Relaxed structures: CH2N4

In CH2N4, every N atom was replaced by P, As, Sb or Bi. Each began in the structure of CH2N4, and the atoms and the lattice relaxed within its symmetry.

CH2N4 (P1), relaxed in vdW-DF3-opt1 (Quantum ESPRESSO):
7
Lattice="3.5049 0.0869 -0.0062 -0.7849 4.5753 0.0198 -1.4302 -1.761 4.3005" pbc="T T T"
N 0.898 1.961 0.287
N -0.006 0.297 1.263
N 0.55 1.512 1.459
H -0.39 -0.245 2.125
N -0.861 -0.706 3.626
H 0.893 2.024 3.804
C 2.082 -1.649 4.247

CH2N4 (P1), relaxed in PBEsol+D3(BJ) (VASP):
7
Lattice="3.591 0.0573 0.0178 -0.8417 4.5459 0.0232 -1.4225 -1.7268 4.2672" pbc="T T T"
N 0.932 1.933 0.284
N -0.006 0.301 1.259
N 0.578 1.493 1.451
H -0.394 -0.233 2.13
N -0.841 -0.685 3.596
H 0.898 2.011 3.801
C 2.165 -1.644 4.237

CH2N4 (P1), relaxed in r2SCAN+D3(BJ) (our DFT code):
7
Lattice="3.5563 0.0701 -0.0015 -0.819 4.619 0.0139 -1.4368 -1.7738 4.3258" pbc="T T T"
N 0.886 1.953 0.299
N -0.005 0.3 1.263
N 0.543 1.507 1.46
H -0.375 -0.233 2.094
N -0.874 -0.719 3.665
H 0.918 2.053 3.845
C 2.128 -1.674 4.285

CH2N4 (P1), relaxed in rev-vdW-DF2 (CP2K):
7
Lattice="3.5701 0.0598 -0.0508 -0.8361 4.666 0.0609 -1.4976 -1.7526 4.3651" pbc="T T T"
N 0.887 1.978 0.293
N -0.021 0.312 1.277
N 0.531 1.537 1.474
H -0.407 -0.223 2.119
N -0.929 -0.695 3.695
H 0.85 2.095 3.885
C 2.077 -1.665 4.277

CH2P4 (P1), relaxed in rVV10 (our DFT code):
7
Lattice="4.079 -0.1171 -0.2808 -1.2839 6.1032 -0.3407 -1.9458 -2.6289 5.6881" pbc="T T T"
P 1.015 2.804 0.389
P 0.439 -0.148 1.346
P 1.272 1.641 2.131
H -0.3 -0.963 2.246
P 1.93 -1.107 4.431
H -0.18 2.712 4.519
C 1.697 -2.582 5.294

CH2As4 (Pm), relaxed in vdW-DF3-opt1 (Quantum ESPRESSO):
{"group": "Pm", "cell": {"a": 6.154, "b": 3.497, "c": 6.278, "beta": 117.45}, "sites": [["As", "1a", 0.4353, 0, 0.8873], ["As", "1a", 0.532, 0, 0.5528], ["As", "1a", 0.8723, 0, 0.1147], ["As", "1b", 0.859, 0.5, 0.6712], ["C", "1b", 0.9857, 0.5, 0.0279], ["H", "1a", 0.9832, 0, 0.3918], ["H", "1b", 0.1889, 0.5, 0.1142]]}

CH2As4 (Pm), relaxed in r2SCAN+D3(BJ) (our DFT code):
{"group": "Pm", "cell": {"a": 6.281, "b": 3.473, "c": 6.282, "beta": 117.66}, "sites": [["As", "1a", 0.4556, 0, 0.9033], ["As", "1a", 0.5308, 0, 0.5623], ["As", "1a", 0.8775, 0, 0.1156], ["As", "1b", 0.8429, 0.5, 0.6676], ["C", "1b", 0.9814, 0.5, 0.0233], ["H", "1a", 0.9908, 0, 0.387], ["H", "1b", 0.1774, 0.5, 0.1008]]}

CH2As4 (Pm), relaxed in HSE06+D3(BJ) (our DFT code):
{"group": "Pm", "cell": {"a": 6.083, "b": 3.427, "c": 6.125, "beta": 117.7}, "sites": [["As", "1a", 0.4406, 0, 0.8948], ["As", "1a", 0.5277, 0, 0.5517], ["As", "1a", 0.8752, 0, 0.1171], ["As", "1b", 0.8497, 0.5, 0.6651], ["C", "1b", 0.9854, 0.5, 0.0269], ["H", "1a", 0.99, 0, 0.395], ["H", "1b", 0.1877, 0.5, 0.1092]]}

CH2As4 (Pm), relaxed in rev-vdW-DF2 (CP2K):
{"group": "Pm", "cell": {"a": 6.302, "b": 3.543, "c": 6.363, "beta": 117.52}, "sites": [["As", "1a", 0.4448, 0, 0.8958], ["As", "1a", 0.5319, 0, 0.5576], ["As", "1a", 0.8761, 0, 0.1144], ["As", "1b", 0.8526, 0.5, 0.6704], ["C", "1b", 0.9833, 0.5, 0.0259], ["H", "1a", 0.9864, 0, 0.3878], ["H", "1b", 0.1811, 0.5, 0.108]]}
